Relaxed structures: SrAgTaS4

Films of SrAgTaS4 were cut with (001) or (100) faces. Each has the bulk's composition, and bare surfaces. Indices refer to the conventional cell of the ordered crystal (P21/m). The in-plane lattice was held at the bulk's, and all atoms relaxed.

SrAgTaS4 (P21/m), relaxed in PBEsol (our DFT code):
{"group": "P2_1/m", "cell": {"a": 6.052, "b": 7.313, "c": 7.863, "beta": 102.92}, "sites": [["Ag", "2e", 0.2121, 0.75, 0.3547], ["S", "2e", 0.0312, 0.25, 0.4293], ["S", "2e", 0.119, 0.25, 0.9243], ["S", "4f", 0.4743, 0.5064, 0.2632], ["Sr", "2e", 0.282, 0.75, 0.9197], ["Ta", "2e", 0.284, 0.25, 0.6907]]}

SrAgTaS4 (P21/m), relaxed in GAM (VASP):
{"group": "P2_1/m", "cell": {"a": 6.378, "b": 7.836, "c": 7.973, "beta": 103.68}, "sites": [["Ag", "2e", 0.2419, 0.75, 0.387], ["S", "2e", 0.0433, 0.25, 0.4302], ["S", "2e", 0.0899, 0.25, 0.9153], ["S", "4f", 0.4935, 0.0251, 0.7479], ["Sr", "2e", 0.2814, 0.75, 0.9152], ["Ta", "2e", 0.2618, 0.25, 0.6987]]}

SrAgTaS4 (P21/m), relaxed in r2SCAN+D3(BJ)-ATM+SOC (our DFT code):
{"group": "P2_1/m", "cell": {"a": 6.228, "b": 7.108, "c": 7.938, "beta": 104.0}, "sites": [["Ag", "2e", 0.2283, 0.75, 0.3927], ["S", "2e", 0.0452, 0.25, 0.4147], ["S", "2e", 0.1049, 0.25, 0.9067], ["S", "4f", 0.4842, 0.5032, 0.2631], ["Sr", "2e", 0.2734, 0.75, 0.9299], ["Ta", "2e", 0.2758, 0.25, 0.6841]]}

SrAgTaS4 (P21/m), relaxed in HSE06 (our DFT code) (doubtful: it relaxed to a cell whose proportions differ from the given one's by over 8%):
{"group": "P2_1/m", "cell": {"a": 6.179, "b": 7.931, "c": 7.885, "beta": 102.94}, "sites": [["Ag", "2e", 0.23, 0.75, 0.359], ["S", "2e", 0.0288, 0.25, 0.4357], ["S", "2e", 0.1019, 0.25, 0.9283], ["S", "4f", 0.4934, 0.526, 0.2538], ["Sr", "2e", 0.2961, 0.75, 0.9115], ["Ta", "2e", 0.268, 0.25, 0.6998]]}

The (001) surface of SrAgTaS4 (P21/m), 7.7 Å film, relaxed in r2SCAN (our DFT code):
14
Lattice="6.2228 0 0 0 7.363 0 0 0 19.5036" pbc="T T F"
S 1.35 1.841 5.695
Ta 2.708 1.841 7.496
Ag 5.802 1.841 7.534
S 4.02 3.719 7.476
S 4.02 7.325 7.476
Sr 1.729 5.522 7.601
S 1.393 1.841 9.376
S 0.413 5.522 10.127
Sr 0.078 1.841 11.902
S 4.01 0.038 12.028
S 4.01 3.644 12.028
Ag 2.227 5.522 11.97
Ta 5.321 5.522 12.008
S 0.456 5.522 13.809

The (001) surface of SrAgTaS4 (P21/m), 7.7 Å film, relaxed in PBEsol (our DFT code):
14
Lattice="6.0523 0 0 0 7.3126 0 0 0 19.5036" pbc="T T F"
S 0.952 1.828 5.452
Ag 5.277 1.828 7.242
Ta 2.273 1.828 7.275
S 3.577 3.714 7.26
S 3.577 7.255 7.26
Sr 1.297 5.484 7.588
S 0.925 1.828 9.134
S 0.832 5.484 10.37
Sr 0.46 1.828 11.916
S 4.233 0.058 12.243
S 4.233 3.598 12.243
Ta 5.536 5.484 12.228
Ag 2.532 5.484 12.262
S 0.805 5.484 14.052

The (001) surface of SrAgTaS4 (P21/m), 7.7 Å film, relaxed in r2SCAN+D3(BJ)-ATM+SOC (our DFT code):
14
Lattice="6.2246 0 0 0 7.1096 0 0 0 19.5036" pbc="T T F"
S 1.267 1.777 5.929
Sr 1.593 5.332 7.329
Ta 2.674 1.777 7.713
S 3.979 3.643 7.654
S 3.979 7.022 7.654
Ag 5.765 1.777 7.852
S 1.396 1.777 9.607
S 0.411 5.332 9.897
Ag 2.266 5.332 11.651
S 4.053 0.088 11.85
S 4.053 3.467 11.85
Ta 5.358 5.332 11.79
Sr 0.214 1.777 12.175
S 0.541 5.332 13.575

The (100) surface of SrAgTaS4 (P21/m), 11.8 Å film, relaxed in r2SCAN (our DFT code):
28
Lattice="7.363 0 0 0 7.9553 0 0 0 24.4302" pbc="T T F"
S 5.522 4.295 6.208
S 5.522 0.6 6.729
Ta 5.522 2.644 7.636
Sr 1.841 0.656 7.837
Ag 1.841 4.32 8.778
S 3.699 2.619 9.128
S 7.346 2.619 9.128
S 0.133 6.458 9.18
S 3.549 6.458 9.18
Sr 5.522 0.334 10.369
Ag 5.522 3.936 10.701
Ta 1.841 6.51 10.709
S 1.841 0.599 11.693
S 1.841 4.741 12.126
S 5.522 5.951 12.304
S 5.522 2.137 12.737
Ta 5.522 4.182 13.721
Ag 1.841 6.756 13.729
Sr 1.841 2.403 14.062
S 0.017 0.117 15.302
S 3.664 0.117 15.302
S 3.814 4.234 15.25
S 7.231 4.234 15.25
Ag 5.522 6.372 15.652
Sr 5.522 2.08 16.594
Ta 1.841 0.093 16.794
S 1.841 2.137 17.702
S 1.841 6.397 18.223

The (100) surface of SrAgTaS4 (P21/m), 11.8 Å film, relaxed in PBEsol (our DFT code):
28
Lattice="7.3126 0 0 0 7.8631 0 0 0 24.4302" pbc="T T F"
S 5.484 4.22 6.268
S 5.484 0.572 6.99
Ta 5.484 2.66 7.794
Sr 1.828 0.729 7.976
Ag 1.828 4.336 8.841
S 0.136 6.401 9.188
S 3.52 6.401 9.188
S 0.013 2.674 9.254
S 3.644 2.674 9.254
Sr 5.484 0.295 10.368
Ta 1.828 6.48 10.731
Ag 5.484 3.707 10.789
S 1.828 0.697 11.648
S 1.828 4.783 12.232
S 5.484 5.785 12.198
S 5.484 2.008 12.782
Ag 1.828 6.862 13.641
Ta 5.484 4.088 13.699
Sr 1.828 2.41 14.062
S 3.669 0.031 15.176
S 7.3 0.031 15.176
S 3.792 4.167 15.243
S 7.177 4.167 15.243
Ag 5.484 6.232 15.589
Sr 5.484 1.976 16.454
Ta 1.828 0.044 16.636
S 1.828 2.133 17.44
S 1.828 6.348 18.162

The (100) surface of SrAgTaS4 (P21/m), 11.8 Å film, relaxed in GAM (VASP):
28
Lattice="7.7993 0 0 0 7.9835 0 0 0 24.4302" pbc="T T F"
S 5.849 3.921 5.785
S 5.849 0.374 6.718
Ta 5.849 2.483 7.399
Sr 1.95 0.658 7.817
S 3.988 2.59 8.855
S 7.711 2.59 8.855
Ag 1.95 4.219 8.883
S 0.25 6.566 9.27
S 3.65 6.566 9.27
Sr 5.849 0.285 10.216
Ag 5.849 3.965 10.523
Ta 1.95 6.623 10.788
S 1.95 0.637 11.826
S 1.95 4.809 12.118
S 5.849 5.921 12.312
S 5.849 2.109 12.605
Ta 5.849 4.107 13.642
Ag 1.95 6.765 13.907
Sr 1.95 2.461 14.214
S 4.15 4.164 15.16
S 7.549 4.164 15.16
Ag 5.849 6.511 15.548
S 0.088 0.156 15.575
S 3.812 0.156 15.575
Sr 5.849 2.088 16.613
Ta 1.95 0.263 17.031
S 1.95 2.372 17.712
S 1.95 6.809 18.645

The (100) surface of SrAgTaS4 (P21/m), 11.8 Å film, relaxed in r2SCAN+D3(BJ)-ATM+SOC (our DFT code):
28
Lattice="7.1096 0 0 0 7.9376 0 0 0 24.4302" pbc="T T F"
S 5.332 4.405 6.346
S 5.332 0.656 6.593
Ta 5.332 2.638 7.638
Sr 1.777 0.572 7.735
Ag 1.777 4.327 8.659
S 0.015 2.553 9.143
S 3.54 2.553 9.143
S 0.065 6.406 9.15
S 3.49 6.406 9.15
Sr 5.332 0.373 10.455
Ag 5.332 4.017 10.724
Ta 1.777 6.43 10.67
S 1.777 0.523 11.682
S 1.777 4.642 12.058
S 5.332 6.026 12.372
S 5.332 2.208 12.748
Ag 1.777 6.651 13.707
Ta 5.332 4.238 13.76
Sr 1.777 2.358 13.975
S 3.57 0.177 15.287
S 7.095 0.177 15.287
S 3.62 4.262 15.28
S 7.045 4.262 15.28
Ag 5.332 6.341 15.771
Sr 5.332 2.159 16.695
Ta 1.777 0.092 16.793
S 1.777 2.074 17.837
S 1.777 6.263 18.084

The (100) surface of SrAgTaS4 (P21/m), 11.8 Å film, relaxed in HSE06 (our DFT code):
28
Lattice="7.9319 0 0 0 7.8845 0 0 0 24.4302" pbc="T T F"
S 5.949 3.93 5.89
S 5.949 0.433 6.995
Ta 5.949 2.58 7.587
Sr 1.983 0.822 8.07
S 4.056 2.721 9.021
S 7.842 2.721 9.021
Ag 1.983 4.237 9.003
S 0.293 6.508 9.297
S 3.673 6.508 9.297
Sr 5.949 0.212 10.181
Ag 5.949 3.707 10.607
Ta 1.983 6.605 10.832
S 1.983 0.776 11.772
S 5.949 5.735 12.164
S 1.983 4.862 12.266
S 5.949 1.936 12.659
Ta 5.949 3.992 13.598
Ag 1.983 6.89 13.823
Sr 1.983 2.5 14.25
S 4.259 4.089 15.133
S 7.639 4.089 15.133
Ag 5.949 6.36 15.427
S 0.09 7.875 15.409
S 3.876 7.875 15.409
Sr 5.949 1.89 16.36
Ta 1.983 0.132 16.844
S 1.983 2.28 17.435
S 1.983 6.667 18.54
